Ca9TeSe2C9 (P-62m)

Ca9TeSe2C9 was built from Ca3SeC3 (P-6m2) by replacing 33.3% of the Se by Te in an ordered pattern.

How was it computed?
r2SCAN: meta-GGA DFT (VASP), gave the structure
HSE06: hybrid DFT (VASP), at the r2SCAN geometry
PBEsol: plane-wave DFT (VASP), relaxed for itself

Computing times, on virtual CPUs of a shared AMD EPYC server
Method | k-points | One run
r2SCAN (VASP) | 4×4×3 | 4.9 min on 2 CPUs
PBEsol (VASP) | 4×4×3 | 4.5 min on 1 CPU
rSCAN (VASP) | 4×4×3 | 4.9 min on 2 CPUs
MGGAC (VASP) | 4×4×3 | 8.6 min on 1 CPU
HSE06 (VASP) | 2×2×2 | 4.4 min on 8 CPUs
DD-RSH-CAM (VASP) | 2×2×2 | 4.6 min on 8 CPUs
One run is the wall time to compute the 21-atom cell from scratch, at fixed geometry with those k-points, plus any analysis of its bands, orbitals and charges, which differs between methods. One run of DD-RSH-CAM (VASP) leaves out the run for its permittivity.

Spin-orbit coupling is left out of the properties listed below, though the crystal holds Te. The formation energy's elemental references include diamond-cubic C. Optical values are for the mean permittivity over polarisations, from direct transitions, broadened by 0.1 eV or more, and lack excitons, local fields and phonons. They have a k-mesh of their own (6×6×4), which can leave them a few per cent off. For HSE06 they come from the transitions of r2SCAN, all moved by the difference between the direct gaps, which can jump by a few tenths of an eV where that gap changes its k-point or its bands. The onset of absorption is not the band gap. In tests on known crystals, it was typically 23% too low in PBEsol and 8% too low in r2SCAN, but 9% too high with the hybrid HSE06.

Where are the atoms?
The crystal is hexagonal (P-62m). Its primitive cell in POSCAR format:
Ca9TeSe2C9
1.0
0 7.1315 0
-6.176 -3.5657 0
0 0 9.3527
C Ca Te Se
9 9 1 2
Direct
0 0.6652 0
0.3348 0.3348 0
0.6652 0 0
0 0.6641 0.1424
0.3359 0.3359 0.1424
0.6641 0 0.1424
0 0.6641 0.8576
0.3359 0.3359 0.8576
0.6641 0 0.8576
0 0 0
0.3333 0.6667 0
0.6667 0.3333 0
0.3465 0 0.3017
0.6535 0.6535 0.3017
0 0.3465 0.3017
0.3465 0 0.6983
0.6535 0.6535 0.6983
0 0.3465 0.6983
0 0 0.5
0.3333 0.6667 0.5
0.6667 0.3333 0.5

What is known of its stability?
At 0 K, PBEsol finds no imaginary vibration at the zone centre.

What does the calculation predict?
Property | Method and value
Band gap (eV) | r2SCAN gives 1.36, HSE06 gives 1.84, PBEsol gives 0.94
Formation energy (eV/atom) | r2SCAN gives −0.766, PBEsol gives −0.553
Volume per atom (Å³) | r2SCAN gives 19.62, PBEsol gives 19.02
Onset of strong absorption (10 per μm), in eV | r2SCAN gives 2.26, HSE06 gives 2.79, PBEsol gives 1.93

In r2SCAN the gap is indirect; the conduction edge is mainly Ca d.